Relaxed structures: Ga3AlN4

One point defect at a time was put into Ga3AlN4: Al vacancy (site 1 of 2); Ga vacancy (site 3 of 6). The perfect cell has 32 atoms. Its lattice was held, and the atoms relaxed.

Ga3AlN4 (Cm), relaxed in PBE (VASP):
{"group": "Cm", "cell": {"a": 10.582, "b": 3.191, "c": 11.05, "beta": 100.06}, "sites": [["Al", "2a", 0.0006, 0.5, 0.2525], ["Al", "2a", 0.4983, 0.5, 0.4972], ["Ga", "2a", 0.0014, 0, 0.0027], ["Ga", "2a", 0.2479, 0.5, 0.6227], ["Ga", "2a", 0.2499, 0, 0.3751], ["Ga", "2a", 0.2504, 0, 0.875], ["Ga", "2a", 0.2524, 0.5, 0.1275], ["Ga", "2a", 0.4989, 0, 0.7473], ["N", "2a", 0.181, 0, 0.5293], ["N", "2a", 0.1833, 0.5, 0.2812], ["N", "2a", 0.1874, 0.5, 0.7806], ["N", "2a", 0.1898, 0, 0.0326], ["N", "2a", 0.437, 0.5, 0.6496], ["N", "2a", 0.4387, 0, 0.9065], ["N", "2a", 0.4408, 0, 0.4067], ["N", "2a", 0.4422, 0.5, 0.1636]]}

A neutral Al vacancy (site 1 of 2) in Ga3AlN4 (Cm), 32-atom cell, spin-polarized, relaxed in PBE (VASP):
31
Lattice="-5.2908 1.5955 0.0017 0 6.382 0 -3.3634 -1.5955 -10.8785" pbc="T T T"
Ga -8.637 3.195 -10.866
Ga -3.35 4.781 -10.827
N -6.708 -0.004 -10.519
N -6.708 3.194 -10.538
Ga -6.231 1.603 -9.498
Ga -6.234 4.779 -9.489
N -4.294 1.603 -9.157
N -4.304 4.78 -9.101
Al -3.858 0.008 -8.175
Al -3.851 3.183 -8.147
N -7.296 1.603 -7.857
N -7.27 4.782 -7.827
Ga -6.746 6.39 -6.85
Ga -6.752 3.188 -6.805
N -4.839 0.215 -6.598
N -4.851 2.989 -6.576
Al -4.335 1.595 -5.438
N -2.468 1.591 -5.114
N -2.196 4.788 -5.08
Ga -1.926 0.025 -4.09
Ga -1.963 3.165 -4.103
N -5.259 1.601 -3.783
N -5.403 4.778 -3.542
Ga -4.796 3.16 -2.713
Ga -4.79 6.407 -2.731
N -2.882 3.185 -2.366
N -2.87 6.387 -2.382
Ga -2.389 4.79 -1.36
Ga -2.391 1.591 -1.341
N -0.467 1.581 -0.994
N -0.464 4.799 -1.01

A neutral Ga vacancy (site 3 of 6) in Ga3AlN4 (Cm), 32-atom cell, spin-polarized, relaxed in PBE (VASP):
31
Lattice="-5.2908 1.5955 0.0017 0 6.382 0 -3.3634 -1.5955 -10.8785" pbc="T T T"
Ga -3.355 1.599 -10.851
Ga -3.358 4.782 -10.849
N -6.714 -0.005 -10.529
N -6.708 3.195 -10.546
Ga -6.236 1.587 -9.509
Ga -6.233 4.794 -9.487
N -4.316 1.6 -9.121
N -4.302 4.785 -9.109
Al -3.875 -0.001 -8.153
Al -3.875 3.197 -8.129
N -7.303 1.753 -7.924
N -7.309 4.642 -7.904
Ga -6.724 3.189 -6.768
N -4.567 0 -6.417
N -4.779 3.187 -6.447
Al -4.332 1.604 -5.464
Al -4.369 4.776 -5.476
N -2.451 1.599 -5.106
N -2.567 4.78 -4.929
Ga -1.917 0.008 -4.114
Ga -1.923 3.178 -4.1
N -5.27 1.599 -3.806
N -5.282 4.782 -3.795
Ga -4.804 6.383 -2.752
Ga -4.807 3.189 -2.741
N -2.88 3.185 -2.374
N -2.877 6.387 -2.385
Ga -2.393 1.592 -1.354
Ga -2.391 4.789 -1.371
N -0.464 1.594 -1.015
N -0.463 4.788 -1.026
